Relaxed structures: MgAl2Se4

Biaxial strain was applied to MgAl2Se4 in the (001) plane. Positive strain is tensile. Indices refer to the conventional cell of the ordered crystal (I-42m). The atoms and the rest of the lattice relaxed, so that the only stress is the imposed one.

MgAl2Se4 (I-42m), -1.5% biaxial strain in the (001) plane, relaxed in r2SCAN (our DFT code):
{"group": "I-42m", "cell": {"a": 5.38, "c": 12.032}, "sites": [["Al", "4d", 0, 0.5, 0.25], ["Mg", "2a", 0, 0, 0], ["Se", "8i", 0.2324, 0.2324, 0.6288]]}

MgAl2Se4 (I-42m), -1.5% biaxial strain in the (001) plane, relaxed in PBEsol (our DFT code):
{"group": "I-42m", "cell": {"a": 5.35, "c": 11.906}, "sites": [["Al", "4d", 0, 0.5, 0.25], ["Mg", "2a", 0, 0, 0], ["Se", "8i", 0.2265, 0.2265, 0.6264]]}

MgAl2Se4 (I-42m), -1.5% biaxial strain in the (001) plane, relaxed in LDA (VASP):
{"group": "I-42m", "cell": {"a": 5.314, "c": 11.724}, "sites": [["Al", "4d", 0, 0.5, 0.25], ["Mg", "2a", 0, 0, 0], ["Se", "8i", 0.2251, 0.2251, 0.6249]]}

MgAl2Se4 (I-42m), -1.5% biaxial strain in the (001) plane, relaxed in r2SCAN+D3(BJ) (our DFT code):
{"group": "I-42m", "cell": {"a": 5.353, "c": 11.906}, "sites": [["Al", "4d", 0, 0.5, 0.25], ["Mg", "2a", 0, 0, 0], ["Se", "8i", 0.2304, 0.2304, 0.6276]]}

MgAl2Se4 (I-42m), -1.5% biaxial strain in the (001) plane, relaxed in TM (VASP):
{"group": "I-42m", "cell": {"a": 5.342, "c": 11.886}, "sites": [["Al", "4d", 0, 0.5, 0.25], ["Mg", "2a", 0, 0, 0], ["Se", "8i", 0.2284, 0.2284, 0.6268]]}

MgAl2Se4 (I-42m), -1.5% biaxial strain in the (001) plane, relaxed in HSE06 (our DFT code):
{"group": "I-42m", "cell": {"a": 5.377, "c": 12.079}, "sites": [["Al", "4d", 0, 0.5, 0.25], ["Mg", "2a", 0, 0, 0], ["Se", "8i", 0.2324, 0.2324, 0.6293]]}

MgAl2Se4 (I-42m), +1.5% biaxial strain in the (001) plane, relaxed in r2SCAN (our DFT code):
{"group": "I-42m", "cell": {"a": 5.544, "c": 11.695}, "sites": [["Al", "4d", 0, 0.5, 0.25], ["Mg", "2a", 0, 0, 0], ["Se", "8i", 0.2343, 0.2343, 0.6287]]}

MgAl2Se4 (I-42m), +1.5% biaxial strain in the (001) plane, relaxed in PBEsol (our DFT code):
{"group": "I-42m", "cell": {"a": 5.513, "c": 11.544}, "sites": [["Al", "4d", 0, 0.5, 0.25], ["Mg", "2a", 0, 0, 0], ["Se", "8i", 0.2282, 0.2282, 0.626]]}

MgAl2Se4 (I-42m), +1.5% biaxial strain in the (001) plane, relaxed in LDA (VASP):
{"group": "I-42m", "cell": {"a": 5.476, "c": 11.348}, "sites": [["Al", "4d", 0, 0.5, 0.25], ["Mg", "2a", 0, 0, 0], ["Se", "8i", 0.2265, 0.2265, 0.6243]]}

MgAl2Se4 (I-42m), +1.5% biaxial strain in the (001) plane, relaxed in r2SCAN+D3(BJ) (our DFT code):
{"group": "I-42m", "cell": {"a": 5.516, "c": 11.557}, "sites": [["Al", "4d", 0, 0.5, 0.25], ["Mg", "2a", 0, 0, 0], ["Se", "8i", 0.2321, 0.2321, 0.6274]]}

MgAl2Se4 (I-42m), +1.5% biaxial strain in the (001) plane, relaxed in TM (VASP):
{"group": "I-42m", "cell": {"a": 5.505, "c": 11.517}, "sites": [["Al", "4d", 0, 0.5, 0.25], ["Mg", "2a", 0, 0, 0], ["Se", "8i", 0.2298, 0.2298, 0.6264]]}

MgAl2Se4 (I-42m), +1.5% biaxial strain in the (001) plane, relaxed in HSE06 (our DFT code):
{"group": "I-42m", "cell": {"a": 5.541, "c": 11.75}, "sites": [["Al", "4d", 0, 0.5, 0.25], ["Mg", "2a", 0, 0, 0], ["Se", "8i", 0.2346, 0.2346, 0.6293]]}

MgAl2Se4 (I-42m), +3% biaxial strain in the (001) plane, relaxed in r2SCAN (our DFT code):
{"group": "I-42m", "cell": {"a": 5.626, "c": 11.519}, "sites": [["Al", "4d", 0, 0.5, 0.25], ["Mg", "2a", 0, 0, 0], ["Se", "8i", 0.2354, 0.2354, 0.6287]]}

MgAl2Se4 (I-42m), +3% biaxial strain in the (001) plane, relaxed in PBEsol (our DFT code):
{"group": "I-42m", "cell": {"a": 5.595, "c": 11.354}, "sites": [["Al", "4d", 0, 0.5, 0.25], ["Mg", "2a", 0, 0, 0], ["Se", "8i", 0.2292, 0.2292, 0.6258]]}

MgAl2Se4 (I-42m), +3% biaxial strain in the (001) plane, relaxed in LDA (VASP):
{"group": "I-42m", "cell": {"a": 5.557, "c": 11.152}, "sites": [["Al", "4d", 0, 0.5, 0.25], ["Mg", "2a", 0, 0, 0], ["Se", "8i", 0.2275, 0.2275, 0.624]]}

MgAl2Se4 (I-42m), +3% biaxial strain in the (001) plane, relaxed in r2SCAN+D3(BJ) (our DFT code):
{"group": "I-42m", "cell": {"a": 5.598, "c": 11.375}, "sites": [["Al", "4d", 0, 0.5, 0.25], ["Mg", "2a", 0, 0, 0], ["Se", "8i", 0.2331, 0.2331, 0.6272]]}

MgAl2Se4 (I-42m), +3% biaxial strain in the (001) plane, relaxed in TM (VASP):
{"group": "I-42m", "cell": {"a": 5.586, "c": 11.322}, "sites": [["Al", "4d", 0, 0.5, 0.25], ["Mg", "2a", 0, 0, 0], ["Se", "8i", 0.2307, 0.2307, 0.6261]]}

MgAl2Se4 (I-42m), +3% biaxial strain in the (001) plane, relaxed in HSE06 (our DFT code):
{"group": "I-42m", "cell": {"a": 5.623, "c": 11.58}, "sites": [["Al", "4d", 0, 0.5, 0.25], ["Mg", "2a", 0, 0, 0], ["Se", "8i", 0.2359, 0.2359, 0.6293]]}

MgAl2Se4 (I-42m), +3% biaxial strain in the (001) plane, other dimensions held, relaxed in r2SCAN (our DFT code):
{"group": "I-42m", "cell": {"a": 5.626, "c": 11.866}, "sites": [["Al", "4d", 0, 0.5, 0.25], ["Mg", "2a", 0, 0, 0], ["Se", "8i", 0.2386, 0.2386, 0.6311]]}

MgAl2Se4 (I-42m), +3% biaxial strain in the (001) plane, other dimensions held, relaxed in PBEsol (our DFT code):
{"group": "I-42m", "cell": {"a": 5.595, "c": 11.727}, "sites": [["Al", "4d", 0, 0.5, 0.25], ["Mg", "2a", 0, 0, 0], ["Se", "8i", 0.2328, 0.2328, 0.6285]]}

MgAl2Se4 (I-42m), +3% biaxial strain in the (001) plane, other dimensions held, relaxed in LDA (VASP):
{"group": "I-42m", "cell": {"a": 5.557, "c": 11.539}, "sites": [["Al", "4d", 0, 0.5, 0.25], ["Mg", "2a", 0, 0, 0], ["Se", "8i", 0.2312, 0.2312, 0.6269]]}

MgAl2Se4 (I-42m), +3% biaxial strain in the (001) plane, other dimensions held, relaxed in r2SCAN+D3(BJ) (our DFT code):
{"group": "I-42m", "cell": {"a": 5.598, "c": 11.734}, "sites": [["Al", "4d", 0, 0.5, 0.25], ["Mg", "2a", 0, 0, 0], ["Se", "8i", 0.2364, 0.2364, 0.6297]]}

MgAl2Se4 (I-42m), +3% biaxial strain in the (001) plane, other dimensions held, relaxed in TM (VASP):
{"group": "I-42m", "cell": {"a": 5.586, "c": 11.705}, "sites": [["Al", "4d", 0, 0.5, 0.25], ["Mg", "2a", 0, 0, 0], ["Se", "8i", 0.2342, 0.2342, 0.6288]]}

MgAl2Se4 (I-42m), +3% biaxial strain in the (001) plane, other dimensions held, relaxed in HSE06 (our DFT code):
{"group": "I-42m", "cell": {"a": 5.623, "c": 11.916}, "sites": [["Al", "4d", 0, 0.5, 0.25], ["Mg", "2a", 0, 0, 0], ["Se", "8i", 0.2391, 0.2391, 0.6316]]}
